Computed properties of Pb3Sn3TeSe5 (Cm)

Pb3Sn3TeSe5 was derived from PbSnTe2 (P-3m1; itself made from PbTe by substitution) by replacing 83.3% of the Te by Se in an ordered pattern.

VASP relaxed the cell in PBEsol, with PBE PAW potentials (Se, Sn_d, Te, Pb_d), a 450 eV cutoff, Gaussian smearing of 0.02 eV. A copy was also relaxed with the machine-learned potential MACE-MPA-0.

Computing times, on virtual CPUs of a shared Intel Xeon server
Method | k-points | One run
PBEsol (VASP) | 4×4×4 | 4.5 min on 12 CPUs
r2SCAN (VASP) | 4×4×4 | 7.4 min on 16 CPUs
MACE-MPA-0 | n/a | under 1 s on 1 CPU
One run is the wall time to compute the 24-atom cell from scratch, at fixed geometry with those k-points, plus any analysis of its bands, orbitals and charges, which differs between methods.

Property | Method and value
Formation energy (eV/atom) | PBEsol gives −0.463, MACE-MPA-0 gives −0.478
Volume per atom (Å³) | PBEsol gives 28.10, MACE-MPA-0 gives 29.78

At 0 K, MACE-MPA-0 finds a vibration that is very soft or unstable. Its PBEsol energy of mixing from PbSnTe2 and PbSnSe2 in the P-3m1 structure is +5 meV/atom.

data_Pb3Sn3TeSe5
_symmetry_space_group_name_H-M 'Cm'
_symmetry_Int_Tables_number 8
_cell_length_a 42.807
_cell_length_b 4.301
_cell_length_c 7.437
_cell_angle_alpha 90
_cell_angle_beta 99.95
_cell_angle_gamma 90
loop_
_atom_site_label
_atom_site_fract_x
_atom_site_fract_y
_atom_site_fract_z
Sn1 0.3283 0 0.0077
Sn2 0.8309 0 0.4862
Sn3 0.249 0 0.2655
Sn4 0.7518 0 0.7418
Sn5 0.6653 0 0.0086
Sn6 0.166 0 0.4957
Se1 0.1266 0 0.1243
Se2 0.6288 0 0.6268
Se3 0.5434 0 0.8749
Se4 0.0436 0 0.3749
Se5 0.458 0 0.1231
Se6 0.9608 0 0.6261
Se7 0.3723 0 0.3698
Te1 0.8724 0 0.8722
Se8 0.7891 0 0.1216
Se9 0.2931 0 0.6244
Te2 0.2095 0 0.8748
Se10 0.7092 0 0.3746
Pb1 0.0841 0 0.7516
Pb2 0.584 0 0.2532
Pb3 0 0 0.0028
Pb4 0.5007 0 0.499
Pb5 0.9159 0 0.2585
Pb6 0.4172 0 0.7421